Computed properties of SrPdNiGa5 (Imm2)

The starting structure is a calculated one from the Open Quantum Materials Database.

How was it computed?
We optimised the atoms and lattice with plane-wave r2SCAN in our DFT code, keeping the symmetry. For comparison we relaxed it with PBEsol (our DFT code) and the machine-learned potential PET-OMat-S.

Computing times, on virtual CPUs of a shared AMD EPYC server
Method | k-points | One run
r2SCAN (our DFT code) | 10×10×10 | 2.3 min on 2 CPUs
r2SCAN (VASP) | 10×10×10 | not given
PBEsol (our DFT code) | 10×10×10 | 2.7 min on 1 CPU
r2SCAN (our DFT code, second run) | 10×10×10 | 79 s on 2 CPUs
HSE06 (our DFT code) | 10×10×10 | 1.9 min on 16 CPUs
PET-OMat-S | n/a | under 1 s on 1 CPU
One run is the wall time to compute the 8-atom cell from scratch, at fixed geometry with those k-points, plus any analysis of its bands, orbitals and charges, which differs between methods.

The properties listed below are for a state with no moment on Ni. The density of states is a broadened average over interpolated bands, and can be 20% or more from the value at the Fermi level itself.

Where are the atoms?
The crystal is orthorhombic, Imm2 (No. 44), with a = 4.054 Å, b = 7.138 Å, c = 9.945 Å. Its sites are Ni 2b (1/2, 0, 0.264); Ga 2b (1/2, 0, 0.491), 4d (0, 0.184, 0.342), 4d (0, 0.202, 0.652); Sr 2a (0, 0, 0.999); Pd 2b (0, 1/2, 0.232).

What is known of its stability?
At 0 K, PBEsol finds no imaginary vibration at the zone centre.

What does the calculation predict?
Formation energy (eV/atom): r2SCAN gives −0.511, PBEsol gives −0.516, PET-OMat-S gives −0.472
Volume per atom (Å³): r2SCAN gives 17.99, PBEsol gives 17.66, PET-OMat-S gives 18.60
Bulk modulus (GPa): PBEsol gives 80, PET-OMat-S gives 69
Density of states at E_F (states/eV per atom): r2SCAN gives 0.27, PBEsol gives 0.30
Shear modulus (GPa): PBEsol gives 42, PET-OMat-S gives 31
Debye temperature from elasticity (K): PBEsol gives 312, PET-OMat-S gives 270
Highest phonon at Γ (cm⁻¹): PBEsol gives 309, PET-OMat-S gives 295

It has no band gap in r2SCAN. It has none in HSE06 either.